Relaxed structures: ZnV2O4

Biaxial strain was applied to ZnV2O4 in the (001) plane. Positive strain is tensile. The atoms and the rest of the lattice relaxed, so that the only stress is the imposed one.

ZnV2O4 (I41/amd), +1% biaxial strain in the (001) plane, spin-polarized, relaxed in PBEsol (VASP):
{"group": "I4_1/amd", "origin": 2, "cell": {"a": 5.907, "c": 8.293}, "sites": [["O", "16h", 0, 0.0213, 0.7575], ["V", "8c", 0, 0, 0], ["Zn", "4b", 0, 0.25, 0.375]]}

ZnV2O4 (I41/amd), +2% biaxial strain in the (001) plane, spin-polarized, relaxed in PBEsol (VASP):
{"group": "I4_1/amd", "origin": 2, "cell": {"a": 5.965, "c": 8.189}, "sites": [["O", "16h", 0, 0.024, 0.755], ["V", "8c", 0, 0, 0], ["Zn", "4b", 0, 0.25, 0.375]]}

ZnV2O4 (I41/amd), +3% biaxial strain in the (001) plane, spin-polarized, relaxed in PBEsol (VASP):
{"group": "I4_1/amd", "origin": 2, "cell": {"a": 6.024, "c": 8.081}, "sites": [["O", "16h", 0, 0.0266, 0.7524], ["V", "8c", 0, 0, 0], ["Zn", "4b", 0, 0.25, 0.375]]}

ZnV2O4 (I41/amd), +3% biaxial strain in the (001) plane, other dimensions held, spin-polarized, relaxed in PBEsol (VASP):
{"group": "I4_1/amd", "origin": 2, "cell": {"a": 6.024, "c": 8.394}, "sites": [["O", "16h", 0, 0.0237, 0.7578], ["V", "8c", 0, 0, 0], ["Zn", "4b", 0, 0.25, 0.375]]}
